Relaxed structures: Zr2SiGeO8

Biaxial strain was applied to Zr2SiGeO8 in the (010) plane. Positive strain is tensile. Indices refer to the conventional cell of the ordered crystal (Pmmm). The atoms and the rest of the lattice relaxed, so that the only stress is the imposed one.

Zr2SiGeO8 (Pmmm), -0.5% biaxial strain in the (010) plane, relaxed in PBEsol (Quantum ESPRESSO):
{"group": "Pmmm", "cell": {"a": 3.007, "b": 6.522, "c": 6.605}, "sites": [["Ge", "1d", 0.5, 0, 0.5], ["O", "2m", 0, 0.2781, 0], ["O", "2n", 0, 0.1816, 0.5], ["O", "2s", 0.5, 0, 0.1826], ["O", "2t", 0.5, 0.5, 0.302], ["Si", "1a", 0, 0, 0], ["Zr", "1f", 0.5, 0.5, 0], ["Zr", "1g", 0, 0.5, 0.5]]}

Zr2SiGeO8 (Pmmm), -1% biaxial strain in the (010) plane, relaxed in PBEsol (Quantum ESPRESSO):
{"group": "Pmmm", "cell": {"a": 2.992, "b": 6.533, "c": 6.572}, "sites": [["Ge", "1d", 0.5, 0, 0.5], ["O", "2m", 0, 0.2777, 0], ["O", "2n", 0, 0.1818, 0.5], ["O", "2s", 0.5, 0, 0.183], ["O", "2t", 0.5, 0.5, 0.3018], ["Si", "1a", 0, 0, 0], ["Zr", "1f", 0.5, 0.5, 0], ["Zr", "1g", 0, 0.5, 0.5]]}

Zr2SiGeO8 (Pmmm), -1.5% biaxial strain in the (010) plane, relaxed in PBEsol (Quantum ESPRESSO):
{"group": "Pmmm", "cell": {"a": 2.977, "b": 6.539, "c": 6.544}, "sites": [["Ge", "1f", 0.5, 0.5, 0], ["O", "2o", 0.5, 0.1833, 0], ["O", "2p", 0.5, 0.3017, 0.5], ["O", "2q", 0, 0, 0.2774], ["O", "2r", 0, 0.5, 0.182], ["Si", "1a", 0, 0, 0], ["Zr", "1d", 0.5, 0, 0.5], ["Zr", "1g", 0, 0.5, 0.5]]}

Zr2SiGeO8 (Pmmm), -1.5% biaxial strain in the (010) plane, other dimensions held, relaxed in PBEsol (Quantum ESPRESSO):
{"group": "Pmmm", "cell": {"a": 2.977, "b": 6.511, "c": 6.539}, "sites": [["Ge", "1d", 0.5, 0, 0.5], ["O", "2m", 0, 0.2771, 0], ["O", "2n", 0, 0.182, 0.5], ["O", "2s", 0.5, 0, 0.1836], ["O", "2t", 0.5, 0.5, 0.3016], ["Si", "1a", 0, 0, 0], ["Zr", "1f", 0.5, 0.5, 0], ["Zr", "1g", 0, 0.5, 0.5]]}
